Relaxed structures: BaPdInSn2

In BaPdInSn2, every Sn atom was replaced by Al, Si or Zn. Each began in the structure of BaPdInSn2, and the atoms and the lattice relaxed within its symmetry.

BaPdInSn2 (I4mm), relaxed in rev-vdW-DF2 (VASP):
{"group": "I4mm", "cell": {"a": 4.896, "c": 11.336}, "sites": [["Ba", "2a", 0, 0, 0.0002], ["In", "2a", 0, 0, 0.4125], ["Pd", "2a", 0, 0, 0.6479], ["Sn", "4b", 0, 0.5, 0.2478]]}

BaPdInSn2 (I4mm), relaxed in SG4 (VASP):
{"group": "I4mm", "cell": {"a": 4.834, "c": 11.257}, "sites": [["Ba", "2a", 0, 0, 0.9999], ["In", "2a", 0, 0, 0.4125], ["Pd", "2a", 0, 0, 0.6474], ["Sn", "4b", 0, 0.5, 0.2482]]}

BaPdInSn2 (I4mm), relaxed in r2SCAN+SOC (our DFT code):
{"group": "I4mm", "cell": {"a": 4.9, "c": 11.339}, "sites": [["Ba", "2a", 0, 0, 0.0004], ["In", "2a", 0, 0, 0.4115], ["Pd", "2a", 0, 0, 0.648], ["Sn", "4b", 0, 0.5, 0.2482]]}

BaPdInSn2 (I4mm), relaxed in HSE06 (our DFT code):
{"group": "I4mm", "cell": {"a": 4.883, "c": 11.403}, "sites": [["Ba", "2a", 0, 0, 0.9999], ["In", "2a", 0, 0, 0.4124], ["Pd", "2a", 0, 0, 0.648], ["Sn", "4b", 0, 0.5, 0.2479]]}

BaPdInAl2 (I4mm), relaxed in PBEsol (our DFT code):
{"group": "I4mm", "cell": {"a": 4.531, "c": 11.324}, "sites": [["Al", "4b", 0, 0.5, 0.2487], ["Ba", "2a", 0, 0, 0.0081], ["In", "2a", 0, 0, 0.4026], ["Pd", "2a", 0, 0, 0.6482]]}

BaPdInAl2 (I4mm), relaxed in rev-vdW-DF2 (VASP):
{"group": "I4mm", "cell": {"a": 4.564, "c": 11.434}, "sites": [["Al", "4b", 0, 0.5, 0.2486], ["Ba", "2a", 0, 0, 0.0083], ["In", "2a", 0, 0, 0.4019], ["Pd", "2a", 0, 0, 0.6488]]}

BaPdInAl2 (I4mm), relaxed in SG4 (VASP):
{"group": "I4mm", "cell": {"a": 4.528, "c": 11.316}, "sites": [["Al", "4b", 0, 0.5, 0.2488], ["Ba", "2a", 0, 0, 0.0083], ["In", "2a", 0, 0, 0.4026], ["Pd", "2a", 0, 0, 0.6478]]}

BaPdInAl2 (I4mm), relaxed in r2SCAN+SOC (our DFT code):
{"group": "I4mm", "cell": {"a": 4.554, "c": 11.538}, "sites": [["Al", "4b", 0, 0.5, 0.2492], ["Ba", "2a", 0, 0, 0.0091], ["In", "2a", 0, 0, 0.3999], ["Pd", "2a", 0, 0, 0.6489]]}

BaPdInAl2 (I4mm), relaxed in HSE06 (our DFT code):
{"group": "I4mm", "cell": {"a": 4.549, "c": 11.59}, "sites": [["Al", "4b", 0, 0.5, 0.2482], ["Ba", "2a", 0, 0, 0.0105], ["In", "2a", 0, 0, 0.4003], ["Pd", "2a", 0, 0, 0.649]]}

BaPdInSi2 (I4mm), relaxed in PBEsol (our DFT code):
{"group": "I4mm", "cell": {"a": 4.523, "c": 10.64}, "sites": [["Ba", "2a", 0, 0, 0.0036], ["In", "2a", 0, 0, 0.3998], ["Pd", "2a", 0, 0, 0.659], ["Si", "4b", 0, 0.5, 0.2469]]}

BaPdInSi2 (I4mm), relaxed in rev-vdW-DF2 (VASP):
{"group": "I4mm", "cell": {"a": 4.575, "c": 10.709}, "sites": [["Ba", "2a", 0, 0, 0.0039], ["In", "2a", 0, 0, 0.3994], ["Pd", "2a", 0, 0, 0.6592], ["Si", "4b", 0, 0.5, 0.2468]]}

BaPdInSi2 (I4mm), relaxed in SG4 (VASP):
{"group": "I4mm", "cell": {"a": 4.513, "c": 10.623}, "sites": [["Ba", "2a", 0, 0, 0.0038], ["In", "2a", 0, 0, 0.3997], ["Pd", "2a", 0, 0, 0.6588], ["Si", "4b", 0, 0.5, 0.2469]]}

BaPdInSi2 (I4mm), relaxed in r2SCAN+SOC (our DFT code):
{"group": "I4mm", "cell": {"a": 4.573, "c": 10.763}, "sites": [["Ba", "2a", 0, 0, 0.0042], ["In", "2a", 0, 0, 0.3978], ["Pd", "2a", 0, 0, 0.6601], ["Si", "4b", 0, 0.5, 0.2471]]}

BaPdInSi2 (I4mm), relaxed in HSE06 (our DFT code):
{"group": "I4mm", "cell": {"a": 4.562, "c": 10.733}, "sites": [["Ba", "2a", 0, 0, 0.0041], ["In", "2a", 0, 0, 0.398], ["Pd", "2a", 0, 0, 0.6609], ["Si", "4b", 0, 0.5, 0.2466]]}

BaPdInZn2 (I4mm), relaxed in PBEsol (our DFT code):
{"group": "I4mm", "cell": {"a": 4.834, "c": 9.771}, "sites": [["Ba", "2a", 0, 0, 0.0083], ["In", "2a", 0, 0, 0.3908], ["Pd", "2a", 0, 0, 0.6621], ["Zn", "4b", 0, 0.5, 0.2475]]}

BaPdInZn2 (I4mm), relaxed in rev-vdW-DF2 (VASP):
{"group": "I4mm", "cell": {"a": 4.89, "c": 9.897}, "sites": [["Ba", "2a", 0, 0, 0.0079], ["In", "2a", 0, 0, 0.3917], ["Pd", "2a", 0, 0, 0.6617], ["Zn", "4b", 0, 0.5, 0.2474]]}

BaPdInZn2 (I4mm), relaxed in SG4 (VASP):
{"group": "I4mm", "cell": {"a": 4.837, "c": 9.775}, "sites": [["Ba", "2a", 0, 0, 0.0084], ["In", "2a", 0, 0, 0.3907], ["Pd", "2a", 0, 0, 0.6618], ["Zn", "4b", 0, 0.5, 0.2476]]}

BaPdInZn2 (I4mm), relaxed in r2SCAN+SOC (our DFT code):
{"group": "I4mm", "cell": {"a": 4.794, "c": 10.243}, "sites": [["Ba", "2a", 0, 0, 0.0119], ["In", "2a", 0, 0, 0.3889], ["Pd", "2a", 0, 0, 0.653], ["Zn", "4b", 0, 0.5, 0.2512]]}

BaPdInZn2 (I4mm), relaxed in HSE06 (our DFT code):
{"group": "I4mm", "cell": {"a": 4.884, "c": 10.101}, "sites": [["Ba", "2a", 0, 0, 0.0088], ["In", "2a", 0, 0, 0.3911], ["Pd", "2a", 0, 0, 0.6576], ["Zn", "4b", 0, 0.5, 0.2493]]}

BaPdInZn2 (I4mm), held on the lattice of BaPdInSn2, relaxed in r2SCAN (our DFT code):
{"group": "I4mm", "cell": {"a": 4.901, "c": 11.347}, "sites": [["Ba", "2a", 0, 0, 0.0165], ["In", "2a", 0, 0, 0.3912], ["Pd", "2a", 0, 0, 0.65], ["Zn", "4b", 0, 0.5, 0.2492]]}

BaPdInZn2 (I4mm), held on the lattice of BaPdInSn2, relaxed in PBEsol (our DFT code):
{"group": "I4mm", "cell": {"a": 4.846, "c": 11.242}, "sites": [["Ba", "2a", 0, 0, 0.0178], ["In", "2a", 0, 0, 0.3948], ["Pd", "2a", 0, 0, 0.649], ["Zn", "4b", 0, 0.5, 0.2473]]}

BaPdInZn2 (I4mm), held on the lattice of BaPdInSn2, relaxed in rev-vdW-DF2 (VASP):
{"group": "I4mm", "cell": {"a": 4.896, "c": 11.335}, "sites": [["Ba", "2a", 0, 0, 0.0172], ["In", "2a", 0, 0, 0.3966], ["Pd", "2a", 0, 0, 0.6482], ["Zn", "4b", 0, 0.5, 0.2471]]}

BaPdInZn2 (I4mm), held on the lattice of BaPdInSn2, relaxed in SG4 (VASP):
{"group": "I4mm", "cell": {"a": 4.835, "c": 11.255}, "sites": [["Ba", "2a", 0, 0, 0.0176], ["In", "2a", 0, 0, 0.3945], ["Pd", "2a", 0, 0, 0.6479], ["Zn", "4b", 0, 0.5, 0.2481]]}

BaPdInZn2 (I4mm), held on the lattice of BaPdInSn2, relaxed in r2SCAN+SOC (our DFT code):
{"group": "I4mm", "cell": {"a": 4.9, "c": 11.339}, "sites": [["Ba", "2a", 0, 0, 0.0165], ["In", "2a", 0, 0, 0.3912], ["Pd", "2a", 0, 0, 0.65], ["Zn", "4b", 0, 0.5, 0.2492]]}

BaPdInZn2 (I4mm), held on the lattice of BaPdInSn2, relaxed in HSE06 (our DFT code):
{"group": "I4mm", "cell": {"a": 4.883, "c": 11.403}, "sites": [["Ba", "2a", 0, 0, 0.0161], ["In", "2a", 0, 0, 0.3945], ["Pd", "2a", 0, 0, 0.6464], ["Zn", "4b", 0, 0.5, 0.2496]]}
